Relaxed structures: CdSe

A uniaxial stress strained CdSe along [110]. Positive strain is tensile. The atoms and the rest of the lattice relaxed, so that the only stress is the imposed one.

CdSe (F-43m), -1% uniaxial strain along [110], relaxed in LDA (Quantum ESPRESSO):
{"group": "Imm2", "cell": {"a": 4.212, "b": 4.253, "c": 6.061}, "sites": [["Cd", "2a", 0, 0, 0.9989], ["Se", "2b", 0, 0.5, 0.7511]]}

CdSe (F-43m), -1% uniaxial strain along [110], relaxed in rVV10 (VASP):
{"group": "Imm2", "cell": {"a": 4.354, "b": 4.397, "c": 6.268}, "sites": [["Cd", "2a", 0, 0, 0.999], ["Se", "2b", 0, 0.5, 0.751]]}

CdSe (F-43m), -1% uniaxial strain along [110], relaxed in PBE (CP2K):
{"group": "Imm2", "cell": {"a": 4.345, "b": 4.388, "c": 6.25}, "sites": [["Cd", "2a", 0, 0, 0.999], ["Se", "2b", 0, 0.5, 0.751]]}

CdSe (F-43m), -0.5% uniaxial strain along [110], relaxed in LDA (Quantum ESPRESSO):
{"group": "Imm2", "cell": {"a": 4.233, "b": 4.254, "c": 6.039}, "sites": [["Cd", "2a", 0, 0, 0.9995], ["Se", "2b", 0, 0.5, 0.7505]]}

CdSe (F-43m), -0.5% uniaxial strain along [110], relaxed in rVV10 (VASP):
{"group": "Imm2", "cell": {"a": 4.376, "b": 4.397, "c": 6.244}, "sites": [["Cd", "2a", 0, 0, 0.9995], ["Se", "2b", 0, 0.5, 0.7505]]}

CdSe (F-43m), -0.5% uniaxial strain along [110], relaxed in PBE (CP2K):
{"group": "Imm2", "cell": {"a": 4.367, "b": 4.388, "c": 6.228}, "sites": [["Cd", "2a", 0, 0, 0.9995], ["Se", "2b", 0, 0.5, 0.7505]]}

CdSe (F-43m), +0.5% uniaxial strain along [110], relaxed in LDA (Quantum ESPRESSO):
{"group": "Imm2", "cell": {"a": 4.255, "b": 4.275, "c": 5.992}, "sites": [["Cd", "2a", 0, 0, 0.0006], ["Se", "2b", 0, 0.5, 0.2494]]}

CdSe (F-43m), +0.5% uniaxial strain along [110], relaxed in rVV10 (VASP):
{"group": "Imm2", "cell": {"a": 4.399, "b": 4.42, "c": 6.196}, "sites": [["Cd", "2a", 0, 0, 0.0005], ["Se", "2b", 0, 0.5, 0.2495]]}

CdSe (F-43m), +0.5% uniaxial strain along [110], relaxed in PBE (CP2K):
{"group": "Imm2", "cell": {"a": 4.389, "b": 4.411, "c": 6.184}, "sites": [["Cd", "2a", 0, 0, 0.0005], ["Se", "2b", 0, 0.5, 0.2495]]}

CdSe (F-43m), +1% uniaxial strain along [110], relaxed in LDA (Quantum ESPRESSO):
{"group": "Imm2", "cell": {"a": 4.255, "b": 4.297, "c": 5.97}, "sites": [["Cd", "2a", 0, 0, 0.0011], ["Se", "2b", 0, 0.5, 0.2489]]}

CdSe (F-43m), +1% uniaxial strain along [110], relaxed in rVV10 (VASP):
{"group": "Imm2", "cell": {"a": 4.4, "b": 4.442, "c": 6.171}, "sites": [["Cd", "2a", 0, 0, 0.001], ["Se", "2b", 0, 0.5, 0.249]]}

CdSe (F-43m), +1% uniaxial strain along [110], relaxed in PBE (CP2K):
{"group": "Imm2", "cell": {"a": 4.39, "b": 4.433, "c": 6.162}, "sites": [["Cd", "2a", 0, 0, 0.999], ["Se", "2b", 0, 0.5, 0.751]]}

CdSe (F-43m), +1% uniaxial strain along [110], other dimensions held, relaxed in LDA (Quantum ESPRESSO):
{"group": "Imm2", "cell": {"a": 4.254, "b": 4.297, "c": 6.016}, "sites": [["Cd", "2a", 0, 0, 0.0011], ["Se", "2b", 0, 0.5, 0.2489]]}

CdSe (F-43m), +1% uniaxial strain along [110], other dimensions held, relaxed in rVV10 (VASP):
{"group": "Imm2", "cell": {"a": 4.398, "b": 4.442, "c": 6.22}, "sites": [["Cd", "2a", 0, 0, 0.001], ["Se", "2b", 0, 0.5, 0.249]]}

CdSe (F-43m), +1% uniaxial strain along [110], other dimensions held, relaxed in PBE (CP2K):
{"group": "Imm2", "cell": {"a": 4.389, "b": 4.433, "c": 6.206}, "sites": [["Cd", "2a", 0, 0, 0.001], ["Se", "2b", 0, 0.5, 0.249]]}
